Relaxed structures: Hf2SSeTe2

In Hf2SSeTe2, every Hf atom was replaced by Ti, Zr or Sn. Each began in the structure of Hf2SSeTe2, and the atoms and the lattice relaxed within its symmetry.

Ti2SSeTe2 (P3m1), held on the lattice of Hf2SSeTe2, relaxed in PBE+D3(BJ) (VASP) (doubtful: the result may have an error that comes from the set-up or the analysis):
{"group": "P3m1", "cell": {"a": 3.76, "c": 25.217}, "sites": [["S", "1b", "1/3", "2/3", 0.2997], ["S", "1b", "1/3", "2/3", 0.8141], ["Se", "1a", 0, 0, 0.9392], ["Se", "1b", "1/3", "2/3", 0.0545], ["Te", "1a", 0, 0, 0.1825], ["Te", "1a", 0, 0, 0.4279], ["Te", "1a", 0, 0, 0.6973], ["Te", "1b", "1/3", "2/3", 0.5654], ["Ti", "1c", "2/3", "1/3", 0.2554], ["Ti", "1c", "2/3", "1/3", 0.497], ["Ti", "1c", "2/3", "1/3", 0.7702], ["Ti", "1c", "2/3", "1/3", 0.9969]]}
